Computed properties of KTl2InF4 (Pm)

This crystal was modelled from KTl3F4 (Pm) by replacing 33.3% of the Tl by In in an ordered pattern.

Method
The geometry is from r2SCAN (our DFT code, 500 eV cutoff) under symmetry constraints. Single-point runs followed with the hybrid HSE06 (VASP). Values from PBEsol (our DFT code) follow a separate relaxation.

Computing times, on virtual CPUs of a shared AMD EPYC server
Method | k-points | One run
r2SCAN (our DFT code) | 4×5×4 | 51 s on 1 CPU
PBEsol (our DFT code) | 4×5×4 | 26 s on 1 CPU
MS0 (VASP) | 4×5×4 | not given
mBJ (VASP) | 4×5×4 | not given
HSE06 (VASP) | 3×3×2 | not given
HISS+SOC (our DFT code) | 3×3×2 | 2.6 min on 2 CPUs
One run is the wall time to compute the 8-atom cell from scratch, at fixed geometry with those k-points, plus any analysis of its bands, orbitals and charges, which differs between methods.

Spin-orbit coupling is left out of the properties listed below, though the crystal holds Tl.

Structure
data_KTl2InF4
_symmetry_space_group_name_H-M 'Pm'
_symmetry_Int_Tables_number 6
_cell_length_a 5.654
_cell_length_b 4.966
_cell_length_c 6.062
_cell_angle_alpha 90
_cell_angle_beta 95.33
_cell_angle_gamma 90
loop_
_atom_site_label
_atom_site_fract_x
_atom_site_fract_y
_atom_site_fract_z
F1 0.5136 0 0.122
F2 0.1226 0 0.4192
F3 0.8917 0.5 0.0901
F4 0.4204 0.5 0.3785
K1 0.9756 0 0.0011
In1 0.5087 0 0.4834
Tl1 0.9835 0.5 0.4952
Tl2 0.4633 0.5 0.9728

Properties
Property | r2SCAN | HSE06 | PBEsol
Band gap (eV) | 2.47 | 2.87 | 2.08
Formation energy (eV/atom) | −2.129 | n/a | −1.909
Volume per atom (Å³) | 21.18 | n/a | 20.47
Harmonic-mean electron mass (m_e) | 0.619 | n/a | 0.545
Harmonic-mean hole mass (m_e) | 1.99 | n/a | 1.85
Long-wavelength refractive index | 1.97 | n/a | 2.09

In r2SCAN the gap is indirect; the valence edge is mainly In s, Tl s and F p; the conduction edge is mainly Tl p and In p. mBJ in the program VASP disagrees on the harmonic-mean electron mass, giving 1.085 m_e.

Stability
At 0 K, r2SCAN finds it unstable, with imaginary vibration at the zone centre (down to 93i cm⁻¹).